Orthorhombic Na3H2F from first principles

Na3H2F was derived from Cs3H2F (Immm) by replacing Cs by Na.

Method
Our DFT code relaxed the cell in r2SCAN, with our DFT code's soft PAW datasets, plane waves to 500 eV, Gaussian smearing of 0.02 eV. A copy was also relaxed with the hybrid HSE06 (our DFT code) and PBEsol (our DFT code).

Computing times, on virtual CPUs of a shared Intel Xeon server
Method | k-points | One run
r2SCAN (our DFT code) | 7×7×7 | 60 s on 1 CPU
PBEsol (our DFT code) | 7×7×7 | 50 s on 1 CPU
r2SCAN+SOC (our DFT code) | 7×7×7 | 80 s on 2 CPUs
HSE06 (our DFT code) | 5×5×5 | 2 min on 1 CPU
PBE0-1/3+SOC (our DFT code) | 5×5×5 | 2.2 min on 6 CPUs
One run is the wall time to compute the 6-atom cell from scratch, at fixed geometry with those k-points, plus any analysis of its bands, orbitals and charges, which differs between methods. Semilocal runs correct the energies, forces and stresses of HSE06 (our DFT code) and PBE0-1/3+SOC (our DFT code) for a coarse k-mesh, and a single run's time leaves them out.

The HSE06 k-mesh is coarse, which can put its gap about 0.05 eV off.

Structure
data_Na3H2F
_symmetry_space_group_name_H-M 'Immm'
_symmetry_Int_Tables_number 71
_cell_length_a 3.336
_cell_length_b 4.704
_cell_length_c 10.024
_cell_angle_alpha 90
_cell_angle_beta 90
_cell_angle_gamma 90
loop_
_atom_site_label
_atom_site_fract_x
_atom_site_fract_y
_atom_site_fract_z
H1 0.5 0 0.1662
F1 0 0.5 0
Na1 0 0 0
Na2 0 0 0.3383

Properties
Band gap (eV): r2SCAN gives 4.33, HSE06 gives 4.85, PBEsol gives 3.52
Formation energy (eV/atom): r2SCAN gives −1.168, HSE06 gives −1.083, PBEsol gives −1.038
Volume per atom (Å³): r2SCAN gives 13.11, HSE06 gives 13.32, PBEsol gives 13.23
Mean static permittivity: r2SCAN gives 6.9, PBEsol gives 7.8
Bulk modulus (GPa): HSE06 gives 31, PBEsol gives 30

In r2SCAN the gap is indirect; the valence edge is mainly H s; the conduction edge is mainly Na s. AK13 in the program VASP disagrees on the band gap, giving 8.13 eV. PBE0-1/3 typically makes a semiconductor's gap 1.1 eV too wide. The hybrid PBE0-1/3+SOC in our DFT code disagrees on the band gap, giving 6.24 eV.

Stability
At 0 K, r2SCAN finds no imaginary vibration at the zone centre.